Crystal record: Nb4Mn4Ru4Al3Ga (P-43m)

This crystal was built from NbMnRuGa (F-43m) by replacing 75% of the Ga by Al in an ordered pattern.

Structure relaxed by PBEsol in the program VASP. Also run on that structure: r2SCAN (GPAW). Relaxed separately: the machine-learned potential MACE-MPA-0.

Computing times, on virtual CPUs of a shared Intel Xeon server
Method | k-points | One run
PBEsol (VASP) | 5×5×5 | not given
r2SCAN (GPAW) | 5×5×5 | 22 min on 8 CPUs
OFR2 (VASP) | 5×5×5 | not given
MACE-MPA-0 | n/a | under 1 s on 1 CPU
PBEsol+DMFT (w2dynamics) | 6×6×6 | not given
One run is the wall time to compute the 16-atom cell from scratch, at fixed geometry with those k-points, plus any analysis of its bands, orbitals and charges, which differs between methods. DMFT's k-points and times are for primitive cells, which can have fewer atoms, and one run covers its bands and all the iterations of its loop.

The formation energy's elemental references include antiferromagnetic fcc Mn. The density of states is a broadened average over interpolated bands, and can be 20% or more from the value at the Fermi level itself. Bulk Nb4Mn4Ru4Al3Ga was computed with parallel spins. At its relaxed geometry under PBEsol, one antiparallel start ends about 35 meV per magnetic atom higher, and no other order was tried.

The crystal is cubic (P-43m). Its primitive cell in POSCAR format:
Nb4Mn4Ru4Al3Ga
1.0
-4.2683 -4.2683 0
4.2683 -4.2683 0
0 0 6.0362
Mn Al Ga Nb Ru
4 3 1 4 4
Direct
0.7498 0.7498 0.7502
0.7498 0.2502 0.2498
0.2502 0.7498 0.2498
0.2502 0.2502 0.7502
0.5 0.5 0.5
0.5 0 0
0 0.5 0
0 0 0.5
0 0 0
0 0.5 0.5
0.5 0 0.5
0.5 0.5 0
0.2511 0.2511 0.2489
0.2511 0.7489 0.7511
0.7489 0.2511 0.7511
0.7489 0.7489 0.2489

Property | PBEsol | MACE-MPA-0 | r2SCAN
Formation energy (eV/atom) | −0.385 | −0.406 | n/a
Spin moment per atom (μB) | 0.23 | n/a | 0.25
Volume per atom (Å³) | 13.75 | 14.46 | n/a
Bulk modulus (GPa) | n/a | 208 | n/a
Density of states within 0.4 eV of E_F (states/eV per atom) | 0.85 | n/a | 0.63

It has no band gap in PBEsol, and the states at the Fermi level are mainly Mn d. Dynamical mean-field theory (PBEsol+DMFT in w2dynamics; U = 6 eV and J = 0.76 eV on Mn d; U = 3 eV and J = 0.48 eV on Nb d; U = 4.7 eV and J = 0.62 eV on Ru d) describes the paramagnet at 600 K. Such results depend on U and J. The paramagnet is a metal whose quasiparticles are damped, so its mass enhancement is rough. It has a mass enhancement of 1.9 and unscreened d moments of up to 1.1 μB.

At 0 K, MACE-MPA-0 finds no imaginary vibration at the zone centre.